Relaxed structures: SmRuSi

In SmRuSi, every Ru atom was replaced by Zn or Au. Each began in the structure of SmRuSi, and the atoms and the lattice relaxed within its symmetry.

SmRuSi (P4/nmm), spin-polarized, relaxed in PBE (VASP):
{"group": "P4/nmm", "origin": 2, "cell": {"a": 4.256, "c": 6.802}, "sites": [["Ru", "2a", 0.25, 0.75, 0], ["Si", "2c", 0.25, 0.25, 0.8308], ["Sm", "2c", 0.25, 0.25, 0.3306]]}

SmAuSi (P4/nmm), held on the lattice of SmRuSi, spin-polarized, relaxed in PBE (VASP):
{"group": "P4/nmm", "origin": 2, "cell": {"a": 4.256, "c": 6.801}, "sites": [["Au", "2a", 0.25, 0.75, 0], ["Si", "2c", 0.25, 0.25, 0.7799], ["Sm", "2c", 0.25, 0.25, 0.3417]]}
